Trigonal Sr2NiAl from first principles

This crystal was derived from Sr2PtAl (R3m) by replacing Pt by Ni.

Method
We optimised the atoms and lattice with plane-wave r2SCAN in our DFT code, keeping the symmetry. For comparison we relaxed it with the hybrid HSE06 (our DFT code), PBEsol (our DFT code) and the hybrid HISS+SOC (our DFT code).

Computing times, on virtual CPUs of a shared AMD EPYC server
Method | k-points | One run
r2SCAN (our DFT code) | 10×10×10 | 95 s on 1 CPU
PBEsol (our DFT code) | 10×10×10 | 57 s on 1 CPU
r2SCAN+rVV10 (our DFT code) | 10×10×10 | 2.6 min on 1 CPU
OFR2 (VASP) | 10×10×10 | not given
HISS+SOC (our DFT code) | 8×8×8 | 3.1 min on 16 CPUs
HSE06 (our DFT code) | 8×8×8 | 63 s on 6 CPUs
One run is the wall time to compute the 4-atom cell from scratch, at fixed geometry with those k-points, plus any analysis of its bands, orbitals and charges, which differs between methods.

The properties listed below are for a state with no moment on Ni. HSE06 tends to make a metal's bands too wide and its moments too large, so a GGA is often nearer to measurement. HISS+SOC tends to make a metal's bands too wide and its moments too large, so a GGA is often nearer to measurement. HISS is a doubly range-separated hybrid on PBE, with exact exchange only at middle range. The density of states is a broadened average over interpolated bands, and can be 20% or more from the value at the Fermi level itself.

Structure
data_Sr2NiAl
_symmetry_space_group_name_H-M 'R3m'
_symmetry_Int_Tables_number 160
_cell_length_a 4.233
_cell_length_b 4.233
_cell_length_c 25.182
_cell_angle_alpha 90
_cell_angle_beta 90
_cell_angle_gamma 120
loop_
_atom_site_label
_atom_site_fract_x
_atom_site_fract_y
_atom_site_fract_z
Al1 0 0 0.7536
Sr1 0 0 0
Sr2 0 0 0.1738
Ni1 0 0 0.4201

Properties
Property | Method and value
Formation energy (eV/atom) | r2SCAN gives −0.174, HSE06 gives −0.167, PBEsol gives −0.170
Volume per atom (Å³) | r2SCAN gives 32.56, HSE06 gives 32.66, PBEsol gives 31.22, HISS+SOC gives 32.72
Bulk modulus (GPa) | PBEsol gives 24
Density of states at E_F (states/eV per atom) | r2SCAN gives 0.81, HSE06 gives 0.70, PBEsol gives 0.83, HISS+SOC gives 0.69
Shear modulus (GPa) | PBEsol gives 6
Debye temperature from elasticity (K) | PBEsol gives 136

It has no band gap in r2SCAN. It has none in HISS+SOC or HSE06 either.

Stability
At 0 K, r2SCAN finds no imaginary vibration at the zone centre, though the machine-learned potential PET-OMat-S finds it unstable against strain.